Relaxed structures: GeSi4

The amount of Mg in GeSi4 was varied, by putting it in place of one Si atom (site 4 of 4) in cells of 30 and 10 atoms. In each cell the atoms and the lattice relaxed.

GeSi4 (R-3m), relaxed in PBEsol (VASP):
{"group": "R-3m", "cell": {"a": 3.874, "c": 47.385}, "sites": [["Ge", "6c", 0, 0, 0.425], ["Si", "6c", 0, 0, 0.0249], ["Si", "6c", 0, 0, 0.1748], ["Si", "6c", 0, 0, 0.2244], ["Si", "6c", 0, 0, 0.3744]]}

Mg substituting for Si (site 4 of 4) in GeSi4 (R-3m), 4.17% Mg, spin-polarized, relaxed in PBEsol (VASP):
30
Lattice="-5.8572 3.3868 0.0027 5.8528 3.3791 -0.0053 -1.9401 -1.1201 -15.8371" pbc="T T T"
Si 3.91 2.258 -14.675
Si -3.893 2.269 -14.647
Si 0.014 2.26 -14.649
Si -1.941 1.127 -13.911
Si 1.97 1.137 -13.9
Si 0.001 4.521 -13.914
Ge -1.939 1.124 -11.502
Ge 1.978 1.142 -11.495
Ge 0 4.524 -11.504
Si 0.028 0.016 -10.682
Si -1.94 3.372 -10.678
Si 1.946 3.4 -10.68
Si 0.148 0.086 -8.355
Si 1.81 3.479 -8.352
Si -1.94 3.215 -8.35
Mg 3.903 2.253 -7.577
Si -3.901 2.268 -7.541
Si 0.01 2.254 -7.543
Si -3.908 2.258 -5.17
Si -0.003 2.253 -5.173
Si 3.898 2.25 -5.007
Ge -1.956 1.143 -4.334
Ge 1.932 1.116 -4.332
Ge 0.008 4.5 -4.337
Si -1.955 1.142 -1.921
Si 1.941 1.121 -1.922
Si 0.007 4.501 -1.923
Si -0.011 -0.006 -1.189
Si -1.955 3.393 -1.173
Si 1.956 3.377 -1.176

Mg substituting for Si (site 4 of 4) in GeSi4 (R-3m), 12.5% Mg, relaxed in PBEsol (VASP):
10
Lattice="1.9139 3.3149 0 -1.9139 3.3149 0 0 -2.2099 17.0609" pbc="T T T"
Si 0 0 1.223
Si 0 2.21 2.012
Ge 0 2.21 4.413
Si 0 4.42 5.28
Si 0 4.42 7.588
Mg 0 0 9.19
Si 0 0 11.801
Ge 0 2.21 12.738
Si 0 2.21 15.129
Si 0 4.42 15.931
